Relaxed structures from a DFT study of P on Al's site in Y3Al5O12 (Ia-3d)

They can include metastable forms and reference structures, such as a clean host or a free molecule. Learned potentials proposed many of the starting structures, and made any amorphous part.

A periodic cell (Al19O48PY12, charge +2), relaxed in r2SCAN:
80
Lattice="6.0052 6.0052 -6.0052 6.0052 6.0052 6.0052 6.0052 -6.0052 -6.0052" pbc="T T T"
O 11.679 0.474 -10.37
Al 10.509 -0.032 -9.054
O 13.213 2.38 -8.639
O 9.418 1.214 -8.45
Al 12.003 2.994 -7.492
O 8.366 3.364 -7.238
O 7.796 -0.338 -6.616
O 12.618 4.219 -6.375
O 6.48 -4.36 -6.339
O 11.403 1.789 -6.347
Al 9 -1.486 -6.017
Al 6.007 0 -6.007
Y 9.019 1.512 -6.011
Al 8.965 4.501 -6.039
Y 14.941 4.47 -6.01
O 6.571 1.819 -5.64
O 7.65 5.673 -5.534
O 10.226 -0.369 -5.401
O 13.83 6.373 -5.443
O 8.388 -2.632 -4.806
O 14.392 2.619 -4.792
O 9.569 3.412 -4.792
Y 6.009 -2.928 -4.471
Al 6.039 3.046 -4.503
Y 12.006 3.01 -4.499
O 6.376 -0.606 -4.221
O 12.379 0.563 -4.188
O 11.673 5.397 -4.217
O 8.625 1.214 -3.626
O 15.376 4.775 -3.647
O 9.379 7.207 -3.627
O 4.793 2.443 -3.412
O 7.238 3.646 -3.366
O 13.226 8.386 -3.388
Y 10.478 -0.002 -3.077
Al 3.004 -3.003 -3.004
Y 4.497 0.005 -3.013
Al 7.493 0.01 -2.995
Al 3.004 3.003 -3.005
Al 9.009 3.003 -3.004
Al 10.525 5.996 -3.014
Y 13.523 6.001 -2.996
Y 7.54 6.008 -2.931
O 4.793 -2.381 -2.619
O 10.781 2.36 -2.643
O 13.225 3.562 -2.597
O 8.64 -1.2 -2.382
O 2.643 1.231 -2.361
O 9.393 4.791 -2.382
O 6.346 0.61 -1.791
O 5.639 5.442 -1.82
O 11.642 6.611 -1.788
Y 6.011 2.994 -1.513
Al 11.98 2.958 -1.506
Y 12.008 8.935 -1.536
O 8.449 2.595 -1.216
O 3.626 3.387 -1.216
O 9.631 8.638 -1.204
O 4.188 -0.367 -0.565
O 7.794 6.375 -0.608
O 10.367 0.334 -0.474
O 11.448 4.187 -0.369
Al 6.006 0.001 -0.002
Y 3.078 1.535 0
Al 9.053 1.505 0.031
Y 9 4.494 0.003
Al 6.007 6.005 -0.002
Al 9.018 7.493 0.008
O 6.615 4.215 0.338
O 11.538 10.366 0.332
O 5.401 1.788 0.367
O 10.221 6.344 0.606
O 9.652 2.642 1.23
Al 6.016 3.012 1.486
O 8.601 4.79 2.441
O 4.804 3.625 2.631
Al 3.004 3.003 3.001
Al 7.511 6.037 3.044
O 6.34 5.531 4.358
P 6.007 6.004 6.001

A periodic cell (Al19O48PY12), relaxed in r2SCAN:
80
Lattice="6.0052 6.0052 -6.0052 6.0052 6.0052 6.0052 6.0052 -6.0052 -6.0052" pbc="T T T"
O 11.71 0.46 -10.199
Al 10.499 -0.049 -8.968
O 13.211 2.361 -8.641
O 9.403 1.204 -8.421
Al 11.997 2.995 -7.52
O 8.445 3.351 -7.23
O 7.791 -0.365 -6.61
O 11.393 1.787 -6.39
O 12.575 4.224 -6.384
O 6.848 -3.895 -6.344
Y 14.885 4.529 -6.081
Al 9.008 -1.497 -6.002
Al 11.997 0.006 -5.977
Y 9.02 1.49 -5.991
Al 9.031 4.474 -6.016
P 6.095 5.827 -5.754
O 6.621 1.804 -5.651
O 10.22 -0.366 -5.398
O 7.754 5.555 -5.326
O 13.718 6.398 -5.348
O 8.455 -2.604 -4.757
O 14.393 2.647 -4.8
O 9.608 3.37 -4.777
Y 6.081 -2.909 -4.533
Al 6.053 2.942 -4.454
Y 11.995 2.991 -4.507
O 6.381 -0.574 -4.228
O 12.375 0.657 -4.24
O 11.609 5.398 -4.227
O 8.641 1.226 -3.598
O 15.397 4.786 -3.641
O 9.347 7.195 -3.61
O 4.794 2.397 -3.366
O 13.249 8.403 -3.389
O 7.23 3.614 -3.347
Al 3.035 -3.015 -3.03
Y 4.513 0.012 -3.004
Al 7.517 0.006 -2.997
Al 9.017 2.997 -2.976
Al 14.999 3.009 -3.026
Al 10.51 6.01 -3.007
Y 13.511 6.014 -3.031
Al 9.013 8.995 -3.011
Y 10.527 -0.037 -2.943
Y 7.548 6.014 -2.86
O 4.803 -2.386 -2.652
O 13.225 3.668 -2.691
O 10.811 2.427 -2.601
O 8.587 -1.269 -2.439
O 2.619 1.203 -2.441
O 9.387 4.797 -2.381
O 6.375 0.602 -1.779
O 5.636 5.393 -1.755
O 11.649 6.624 -1.807
Y 12.034 9.007 -1.55
Y 6.001 3.014 -1.478
Al 12.041 3.091 -1.51
O 8.353 2.686 -1.198
O 3.601 3.387 -1.232
O 9.625 8.655 -1.202
O 9.908 0.315 -0.786
O 4.174 -0.345 -0.597
O 7.803 6.376 -0.581
O 11.365 4.286 -0.384
Al 5.963 0.017 0.013
Y 2.974 1.55 -0.02
Al 8.923 1.505 -0.017
Y 9.041 4.5 0.02
Al 12.005 6.035 -0.015
Al 9.017 7.526 0.011
O 5.381 1.805 0.364
O 6.602 4.233 0.393
O 11.508 10.262 0.458
O 10.236 6.413 0.609
O 9.651 2.583 1.191
Al 6.003 3.005 1.506
O 8.71 4.784 2.333
O 4.763 3.538 2.625
Al 7.526 5.97 2.911
O 6.421 5.136 3.945

A periodic cell (Al19O48PY12, charge +1, atomic moments summing to 0.8 μB), relaxed in r2SCAN:
80
Lattice="6.0052 6.0052 -6.0052 6.0052 6.0052 6.0052 6.0052 -6.0052 -6.0052" pbc="T T T"
O 11.693 0.455 -10.306
Al 10.499 -0.041 -9.015
O 13.21 2.374 -8.644
O 9.408 1.207 -8.441
Al 11.995 2.997 -7.511
O 8.411 3.346 -7.235
O 7.798 -0.348 -6.614
O 11.401 1.789 -6.368
O 12.584 4.224 -6.38
O 6.735 -4.075 -6.327
Y 14.894 4.508 -6.055
Al 9.012 -1.485 -6.008
Al 12.002 0.003 -5.985
Y 9.025 1.497 -5.999
Al 9.011 4.476 -6.035
P 6.071 5.83 -5.838
O 6.598 1.817 -5.655
O 10.225 -0.361 -5.394
O 7.688 5.587 -5.428
O 13.759 6.39 -5.397
O 8.431 -2.605 -4.776
O 14.391 2.638 -4.802
O 9.591 3.388 -4.784
Y 6.051 -2.92 -4.523
Al 6.05 2.977 -4.47
Y 11.997 2.998 -4.5
O 6.378 -0.583 -4.23
O 12.37 0.601 -4.2
O 11.634 5.401 -4.224
O 15.389 4.781 -3.658
O 8.642 1.221 -3.602
O 9.357 7.204 -3.622
O 4.793 2.42 -3.389
O 7.233 3.632 -3.359
O 13.234 8.402 -3.391
Al 3.023 -3.01 -3.023
Y 4.505 0.007 -3.012
Al 7.501 0.011 -3.002
Y 10.511 -0.011 -2.966
Al 9.017 3.001 -2.985
Al 15.004 3.009 -3.02
Al 10.514 6.006 -3.011
Y 13.518 6.003 -3.023
Y 7.545 6.019 -2.881
O 13.226 3.632 -2.658
O 4.797 -2.384 -2.643
O 10.805 2.4 -2.615
O 8.612 -1.227 -2.408
O 2.634 1.217 -2.412
O 9.383 4.8 -2.385
O 6.356 0.607 -1.789
O 5.638 5.422 -1.796
O 11.648 6.624 -1.804
Y 12.025 8.974 -1.554
Y 6.007 3.003 -1.493
Al 12.03 3.033 -1.499
O 8.399 2.637 -1.208
O 3.608 3.391 -1.228
O 9.627 8.648 -1.205
O 4.167 -0.346 -0.584
O 10.137 0.293 -0.611
O 7.796 6.374 -0.59
O 11.397 4.253 -0.384
Al 5.973 0.015 0.004
Al 8.992 1.495 0.003
Y 2.99 1.552 -0.024
Y 9.021 4.491 0.015
Al 12.006 6.023 -0.014
Al 9.014 7.511 0.008
O 5.38 1.801 0.361
O 6.605 4.223 0.36
O 11.514 10.304 0.396
O 10.226 6.383 0.606
O 9.652 2.611 1.206
Al 6.004 3.008 1.49
O 8.655 4.787 2.385
O 4.789 3.591 2.631
Al 3.008 3.004 2.994
Al 7.515 5.994 2.995
O 6.403 5.295 4.194

A periodic cell (Al19O48PY12, charge +2), relaxed in r2SCAN:
80
Lattice="6.0052 6.0052 -6.0052 6.0052 6.0052 6.0052 6.0052 -6.0052 -6.0052" pbc="T T T"
O 11.656 0.626 -10.204
Al 10.511 0 -9.008
Al 9.01 2.99 -8.987
O 13.277 2.392 -8.633
O 9.367 1.196 -8.382
Al 12.031 3.008 -7.501
O 8.405 3.383 -7.21
O 7.741 -0.377 -6.619
O 6.609 -4.207 -6.388
O 11.436 1.76 -6.401
O 12.565 4.237 -6.316
Al 6.004 -5.983 -5.994
Al 8.988 -1.506 -6.001
Y 9.007 1.495 -6.025
Al 9.022 4.51 -5.992
Y 15.015 4.51 -5.987
Al 5.994 -0.044 -5.932
O 6.559 1.768 -5.696
O 10.21 -0.371 -5.418
O 7.824 5.67 -5.368
O 13.747 6.383 -5.393
O 8.454 -2.691 -4.771
O 14.411 2.621 -4.802
O 9.638 3.358 -4.796
Y 6.004 -3.021 -4.504
Y 12.033 2.901 -4.511
Al 6.026 2.996 -4.511
O 6.381 -0.63 -4.2
O 12.385 0.59 -4.229
O 11.459 5.499 -4.114
O 8.632 1.198 -3.634
O 15.372 4.809 -3.63
O 9.557 7.115 -3.513
O 4.804 2.415 -3.374
O 7.272 3.614 -3.38
O 13.195 8.369 -3.339
Al 9.019 -2.927 -2.961
Y 4.498 0 -3.004
Al 7.506 0.001 -3.003
Y 10.512 0.001 -3.003
Al 9.02 2.929 -3.046
Al 15.015 3.015 -3.025
Y 7.472 6.005 -3.004
P 10.507 6.005 -3.005
Y 13.553 6.006 -3.003
O 13.195 3.643 -2.669
O 4.805 -2.415 -2.632
O 10.795 2.385 -2.647
O 9.559 4.892 -2.498
O 8.632 -1.196 -2.373
O 2.63 1.227 -2.414
O 11.459 6.51 -1.896
O 6.381 0.63 -1.805
O 5.651 5.379 -1.808
Y 6.005 3.02 -1.504
Al 11.998 3.017 -1.509
Y 12.032 9.109 -1.495
O 8.454 2.692 -1.235
O 3.579 3.398 -1.243
O 9.637 8.653 -1.213
O 4.22 -0.357 -0.618
O 10.21 0.371 -0.588
O 7.825 6.34 -0.64
O 11.381 4.214 -0.358
Al 5.994 0.043 -0.073
Y 2.982 1.51 -0.102
Al 8.989 1.507 -0.006
Al 6.004 5.983 -0.013
Al 9.022 7.501 -0.016
Y 8.989 4.496 0.101
O 5.375 1.791 0.356
O 6.61 4.207 0.382
O 11.436 10.25 0.394
O 10.225 6.363 0.616
O 9.584 2.607 1.242
Al 5.992 2.989 1.507
O 8.635 4.778 2.412
O 4.789 3.62 2.645
Al 7.508 6.005 3.002
O 6.378 5.415 4.227

A periodic cell (Al19O48PY12), relaxed in r2SCAN:
80
Lattice="6.0052 6.0052 -6.0052 6.0052 6.0052 6.0052 6.0052 -6.0052 -6.0052" pbc="T T T"
O 11.685 0.609 -10.213
Al 10.568 -0.004 -9.004
O 13.273 2.42 -8.62
O 9.415 1.195 -8.392
Al 12.031 2.998 -7.494
O 8.437 3.382 -7.191
O 7.766 -0.369 -6.632
O 6.613 -4.205 -6.403
O 11.416 1.774 -6.379
O 12.565 4.227 -6.316
Al 8.999 -1.498 -6.007
Y 9.01 1.508 -6.002
Al 9.037 4.513 -5.971
Y 15.016 4.497 -5.998
Al 6.017 6.014 -5.979
O 6.566 1.768 -5.714
O 10.207 -0.359 -5.419
O 7.819 5.657 -5.392
O 13.757 6.351 -5.36
O 8.44 -2.665 -4.786
O 14.416 2.633 -4.807
O 9.643 3.365 -4.775
Y 6.014 -3.036 -4.502
Y 11.976 2.948 -4.495
Al 5.977 2.963 -4.539
O 6.392 -0.604 -4.231
O 12.362 0.608 -4.207
O 11.475 5.572 -4.183
O 8.642 1.209 -3.638
O 15.415 4.8 -3.625
O 9.452 7.162 -3.536
O 4.771 2.381 -3.389
O 7.196 3.539 -3.428
O 13.331 8.472 -3.351
P 11.002 6.86 -3.347
Al 3.046 -2.976 -3
Al 8.997 -2.911 -2.973
Y 4.499 0.003 -3.043
Al 7.504 0.02 -3.017
Y 10.505 0.023 -2.979
Al 8.982 2.996 -2.968
Al 15.013 3.007 -3.032
Y 7.621 5.911 -2.959
Y 13.613 5.986 -2.978
O 13.2 3.65 -2.683
O 4.822 -2.407 -2.633
O 10.789 2.379 -2.617
O 8.617 -1.181 -2.365
O 2.613 1.236 -2.418
O 9.189 4.654 -2.247
O 11.527 6.523 -1.864
O 6.361 0.584 -1.818
O 5.676 5.37 -1.787
Y 6.02 3.028 -1.515
Al 11.998 3.035 -1.515
Y 12.073 9.105 -1.522
O 3.556 3.404 -1.255
O 8.334 2.511 -1.192
O 9.636 8.651 -1.224
O 4.206 -0.363 -0.64
O 10.22 0.352 -0.565
O 7.781 6.377 -0.564
O 11.427 4.21 -0.344
Al 5.984 0.021 -0.079
Y 2.964 1.505 -0.117
Y 9.008 4.477 -0.066
Al 8.995 1.474 0.044
Al 6.01 5.968 0.013
Al 11.987 5.972 0.011
Al 9.021 7.497 -0.018
O 5.343 1.803 0.243
O 6.58 4.17 0.411
O 11.416 10.227 0.366
O 10.233 6.369 0.592
O 9.645 2.621 1.216
Al 5.967 2.894 1.553
O 8.669 4.81 2.419
O 4.775 3.721 2.642
Al 7.509 5.999 2.99
O 6.392 5.417 4.233

A periodic cell (Al19O48PY12, charge +1, atomic moments summing to 0.6 μB), relaxed in r2SCAN:
80
Lattice="6.0052 6.0052 -6.0052 6.0052 6.0052 6.0052 6.0052 -6.0052 -6.0052" pbc="T T T"
O 11.653 0.62 -10.213
Al 10.507 0 -9.014
O 13.259 2.406 -8.625
O 9.37 1.208 -8.405
Al 12.021 3.02 -7.494
O 8.416 3.391 -7.225
O 7.784 -0.394 -6.6
O 6.611 -4.206 -6.379
O 11.436 1.766 -6.397
O 12.547 4.244 -6.289
Al 6.004 -5.993 -6.001
Al 9.015 -1.516 -5.995
Al 6.027 -0.001 -5.971
Y 9.014 1.487 -6.041
Al 9.024 4.502 -5.985
Y 15.019 4.498 -5.983
O 6.62 1.786 -5.639
O 10.229 -0.376 -5.409
O 7.81 5.651 -5.38
O 13.743 6.375 -5.383
O 8.45 -2.682 -4.77
O 14.417 2.608 -4.814
O 9.638 3.321 -4.821
Y 6.013 -3.004 -4.509
Y 12.011 2.914 -4.495
Al 6.012 3 -4.507
O 6.386 -0.625 -4.218
O 12.382 0.595 -4.224
O 11.397 5.531 -3.926
O 8.642 1.191 -3.624
O 15.38 4.796 -3.626
O 9.507 7.16 -3.559
O 4.794 2.405 -3.374
O 7.238 3.6 -3.377
O 13.237 8.419 -3.385
Al 9.014 2.937 -3.051
Al 3.01 -2.999 -3.005
Al 9.027 -2.96 -2.969
Y 4.503 0.008 -3.024
Al 7.508 -0.004 -3.008
Y 10.512 -0.01 -2.998
Y 7.483 5.998 -3.007
Y 13.515 6.012 -3.014
P 10.414 6.066 -2.766
O 13.214 3.614 -2.67
O 4.807 -2.398 -2.636
O 10.799 2.367 -2.637
O 9.418 4.76 -2.574
O 8.628 -1.209 -2.375
O 2.636 1.217 -2.403
O 6.376 0.614 -1.806
O 5.643 5.387 -1.807
O 11.71 6.681 -1.822
Y 6.007 3.02 -1.51
Al 12.008 3.01 -1.514
Y 12.054 9.059 -1.498
O 8.427 2.655 -1.229
O 3.594 3.377 -1.231
O 9.64 8.668 -1.214
O 4.226 -0.361 -0.591
O 10.205 0.362 -0.582
O 7.807 6.347 -0.625
O 11.398 4.237 -0.395
Al 5.986 0.049 -0.056
Y 2.996 1.496 -0.058
Al 8.986 1.501 0.002
Y 9.014 4.508 0.024
Al 6.011 5.99 -0.011
Al 9.037 7.49 -0.041
O 5.392 1.792 0.357
O 6.611 4.213 0.364
O 11.424 10.238 0.382
O 10.25 6.376 0.614
O 9.614 2.627 1.216
Al 6.003 3.001 1.499
O 8.65 4.796 2.383
O 4.798 3.618 2.641
Al 7.513 6.004 2.997
Al 9.01 9.009 2.983
O 6.381 5.418 4.221

A periodic cell (Al39O96PY24, charge +2), relaxed in r2SCAN:
160
Lattice="0 0 -12.0104 0 12.0104 0 12.0104 0 0" pbc="T T T"
Al 12.004 0.002 -12.008
Al 8.977 1.491 -12.001
Al 3.014 4.486 -11.997
Al 0.003 5.999 -12.007
Al 3.003 10.506 -11.996
O 5.384 1.78 -11.648
O 6.612 4.204 -11.636
O 0.619 7.79 -11.627
O 11.426 10.232 -11.624
O 7.737 0.356 -11.381
O 4.225 5.624 -11.397
O 10.23 6.368 -11.394
O 1.81 11.665 -11.369
O 9.593 2.616 -10.787
O 2.463 3.301 -10.776
O 8.405 8.631 -10.793
O 3.623 9.37 -10.788
Al 6.004 2.988 -10.512
Y 12.009 3.002 -10.522
Y 6.031 8.905 -10.51
Al 0.031 9.018 -10.499
O 11.651 0.614 -10.209
O 0.379 5.376 -10.219
O 6.382 6.604 -10.223
O 5.453 11.483 -10.108
O 8.644 4.779 -9.603
O 2.638 7.203 -9.618
O 9.368 10.81 -9.622
O 3.555 1.099 -9.536
O 7.197 2.361 -9.353
O 4.795 3.607 -9.371
O 10.815 8.43 -9.37
O 1.271 9.638 -9.364
Y 1.457 0 -9.009
P 4.503 -0.001 -9.009
Y 7.551 0 -9.008
Al 10.509 0 -9.008
Al 9.015 2.999 -9.006
Al 3.015 3.081 -8.969
Al 1.494 6.005 -9.008
Y 4.515 6.006 -9.008
Al 7.523 6.005 -9.008
Y 10.518 6.006 -9.008
Al 3.015 8.931 -9.047
Al 9.015 9.011 -9.01
O 1.271 2.372 -8.652
O 7.198 9.649 -8.663
O 10.815 3.58 -8.646
O 4.795 8.404 -8.645
O 3.555 10.91 -8.482
O 9.368 1.2 -8.394
O 2.638 4.808 -8.397
O 8.644 7.231 -8.413
O 5.452 0.526 -7.909
O 6.382 5.406 -7.794
O 0.379 6.634 -7.797
O 11.651 11.396 -7.808
Al 0.031 2.992 -7.517
Y 6.031 3.105 -7.507
Al 6.004 9.023 -7.504
Y 12.009 9.008 -7.494
O 3.623 2.64 -7.228
O 8.405 3.379 -7.223
O 2.464 8.71 -7.24
O 9.592 9.395 -7.23
O 1.81 0.345 -6.647
O 10.231 5.642 -6.622
O 4.225 6.387 -6.619
O 7.737 11.654 -6.636
O 11.426 1.778 -6.392
O 0.619 4.22 -6.389
O 6.612 7.806 -6.38
O 5.384 10.23 -6.368
Al 3.004 1.504 -6.02
Y 9.009 1.513 -6.005
Y 3.002 4.522 -5.985
Al 9.019 4.514 -6.007
Al 0.003 6.011 -6.01
Al 6.011 6.025 -5.996
Al 3.014 7.525 -6.019
Y 9.015 7.516 -6
Al 8.977 10.52 -6.015
Al 12.004 12.008 -6.008
Y 2.977 10.509 -5.902
Al 5.993 11.971 -5.928
O 6.544 1.768 -5.707
O 5.405 4.236 -5.63
O 11.4 7.803 -5.639
O 0.603 10.225 -5.629
O 4.212 0.363 -5.402
O 7.799 5.646 -5.406
O 1.79 6.397 -5.42
O 10.203 11.648 -5.428
O 2.396 2.628 -4.804
O 9.618 3.368 -4.801
O 3.603 8.632 -4.772
O 8.389 9.392 -4.788
Al 5.994 2.989 -4.522
Y 12.003 3.008 -4.514
Y 6.006 8.987 -4.486
Al 12 9.009 -4.494
O 0.364 0.595 -4.229
O 11.643 5.406 -4.225
O 5.639 6.622 -4.213
O 6.37 11.4 -4.201
O 8.628 1.211 -3.632
O 3.368 4.795 -3.621
O 9.375 7.227 -3.601
O 2.626 10.796 -3.601
O 4.783 2.389 -3.384
O 7.218 3.588 -3.395
O 1.209 8.407 -3.362
O 10.787 9.624 -3.366
Al 1.484 0 -3.003
Y 4.493 0 -3.002
Al 7.513 0 -3.003
Y 10.501 0 -3.002
Al 2.997 3.012 -3.023
Al 9.005 2.998 -3.009
Y 1.495 6.004 -3.003
Al 4.504 6.005 -3.003
Y 7.513 6.005 -3.003
Al 10.509 6.005 -3.003
Al 2.997 8.998 -2.983
Al 9.005 9.012 -2.997
O 10.788 2.386 -2.64
O 1.209 3.602 -2.645
O 7.218 8.421 -2.611
O 4.783 9.621 -2.621
O 2.626 1.214 -2.404
O 9.375 4.783 -2.405
O 3.368 7.215 -2.386
O 8.628 10.799 -2.374
O 6.37 0.61 -1.805
O 5.639 5.387 -1.793
O 11.643 6.603 -1.781
O 0.364 11.415 -1.777
Y 6.007 3.023 -1.52
Al 12 3.001 -1.512
Al 5.994 9.021 -1.483
Y 12.003 9.002 -1.492
O 8.389 2.618 -1.218
O 3.603 3.378 -1.234
O 9.618 8.642 -1.205
O 2.395 9.382 -1.202
O 10.203 0.362 -0.578
O 1.79 5.613 -0.586
O 7.799 6.364 -0.601
O 4.213 11.647 -0.604
O 0.603 1.785 -0.377
O 11.4 4.207 -0.366
O 5.405 7.774 -0.376
O 6.545 10.242 -0.299
Al 5.993 0.039 -0.078
Y 2.977 1.502 -0.102
Y 9.015 4.494 -0.006
Al 6.011 5.985 -0.01
Y 3.002 7.489 -0.021
Al 9.018 7.496 0.001
Y 9.009 10.497 -0.001

A periodic cell (Al39O96PY24), relaxed in r2SCAN:
160
Lattice="0 0 -12.0104 0 12.0104 0 12.0104 0 0" pbc="T T T"
Al 8.998 1.493 -12.001
Al 3.007 4.494 -12.007
Y 8.996 4.485 -11.99
Al 5.999 5.967 -11.992
Y 2.988 7.5 -12.004
Al 3.012 10.498 -11.997
Al 0.003 11.998 -12
O 5.345 1.794 -11.776
O 0.587 7.773 -11.657
O 11.392 10.212 -11.65
O 6.582 4.163 -11.598
O 7.757 0.368 -11.392
O 4.21 5.637 -11.412
O 10.218 6.363 -11.413
O 1.805 11.646 -11.407
O 9.639 2.618 -10.798
O 2.439 3.324 -10.794
O 8.392 8.633 -10.801
O 3.626 9.365 -10.79
Al 5.964 2.874 -10.454
Y 0.015 2.975 -10.512
Y 5.964 8.955 -10.496
Al 11.976 8.978 -10.528
O 11.674 0.599 -10.231
O 0.375 5.392 -10.225
O 6.371 6.61 -10.217
O 5.478 11.574 -10.187
O 8.669 4.806 -9.61
O 2.633 7.215 -9.628
O 9.403 10.797 -9.621
O 3.451 1.135 -9.549
P 5.001 0.859 -9.358
O 7.329 2.466 -9.353
O 4.774 3.711 -9.374
O 10.771 8.384 -9.381
O 1.179 9.552 -9.412
Al 9.055 3.015 -9.003
Al 2.992 3.092 -8.98
Al 1.488 6.026 -9.007
Y 4.497 6.022 -8.995
Al 7.514 6.001 -9.013
Y 10.513 6.008 -9.014
Al 2.975 9.001 -8.976
Al 9.002 8.995 -9.016
Y 1.606 11.908 -8.973
Y 7.605 11.991 -8.992
Al 10.569 11.999 -9.013
O 7.201 9.649 -8.674
O 1.264 2.397 -8.643
O 10.826 3.59 -8.641
O 4.789 8.383 -8.621
O 9.417 1.19 -8.397
O 2.614 4.821 -8.382
O 8.626 7.227 -8.401
O 3.194 10.663 -8.269
O 5.514 0.524 -7.874
O 6.392 5.408 -7.784
O 0.349 6.598 -7.792
O 11.675 11.379 -7.795
Al 0.032 2.984 -7.511
Y 6.057 3.097 -7.525
Y 0.014 8.997 -7.509
Al 5.999 9.03 -7.511
O 3.634 2.645 -7.234
O 8.437 3.38 -7.205
O 2.333 8.52 -7.203
O 9.583 9.383 -7.232
O 1.782 0.389 -6.587
O 10.223 5.639 -6.61
O 4.226 6.361 -6.585
O 7.767 11.652 -6.642
O 11.409 1.778 -6.383
O 0.609 4.206 -6.373
O 6.611 7.802 -6.382
O 5.421 10.219 -6.354
Y 3.008 10.487 -6.092
Al 3.021 1.497 -6.024
Y 9.023 1.508 -6.007
Y 3.008 4.499 -5.992
Al 9.023 4.511 -5.986
Al 6.012 6.017 -5.994
Al 12.007 5.997 -6.003
Al 2.995 7.478 -5.973
Y 9.009 7.51 -6.007
Al 8.99 10.513 -6.013
Al 0.01 12 -6.011
Al 5.984 11.981 -5.986
O 6.578 1.774 -5.699
O 5.421 4.223 -5.633
O 11.399 7.788 -5.634
O 0.6 10.217 -5.637
O 4.229 0.365 -5.41
O 7.8 5.642 -5.392
O 1.781 6.343 -5.375
O 10.21 11.64 -5.415
O 2.411 2.628 -4.802
O 9.623 3.366 -4.783
O 3.615 8.63 -4.787
O 8.398 9.383 -4.789
Y -0.001 2.993 -4.512
Al 6.006 2.981 -4.522
Al -0.001 9.005 -4.507
Y 5.995 8.993 -4.498
O 0.354 0.598 -4.215
O 11.629 5.389 -4.22
O 5.644 6.613 -4.205
O 6.381 11.4 -4.228
O 8.638 1.207 -3.625
O 3.38 4.79 -3.617
O 9.371 7.218 -3.603
O 2.633 10.789 -3.589
O 4.79 2.39 -3.385
O 7.226 3.59 -3.394
O 1.212 8.396 -3.373
O 10.791 9.61 -3.371
Al 3.003 3.009 -3.025
Al 9.007 2.996 -3.001
Y 1.495 5.996 -3.005
Al 4.505 6.003 -2.996
Y 7.508 6.005 -2.998
Al 10.503 5.997 -3.004
Al 3 9.009 -3.005
Al 9.005 9.003 -3.002
Al 1.494 11.996 -3.012
Y 4.494 12.002 -3.034
Al 7.514 12 -3.02
Y 10.511 12.005 -2.998
O 1.207 3.603 -2.65
O 10.787 2.388 -2.634
O 7.219 8.41 -2.613
O 4.792 9.611 -2.628
O 2.624 1.217 -2.418
O 9.369 4.784 -2.395
O 3.367 7.213 -2.395
O 8.633 10.789 -2.388
O 6.38 0.585 -1.821
O 5.639 5.385 -1.784
O 11.639 6.597 -1.793
O 0.366 11.404 -1.784
Y 6.002 3.031 -1.509
Al 12.003 3.003 -1.512
Y 0.001 9 -1.507
Al 5.995 9.009 -1.484
O 8.397 2.621 -1.213
O 3.584 3.39 -1.247
O 9.604 8.628 -1.214
O 2.393 9.367 -1.204
O 10.209 0.357 -0.594
O 1.783 5.617 -0.599
O 7.784 6.348 -0.59
O 4.205 11.632 -0.639
O 0.606 1.782 -0.39
O 11.404 4.205 -0.368
O 5.405 7.776 -0.367
O 6.556 10.234 -0.314
Al 5.985 0.021 -0.084
Y 2.965 1.493 -0.118
Al 12.005 5.989 -0.005
Al 9 7.492 -0.001
Y 9.005 10.495 -0.009
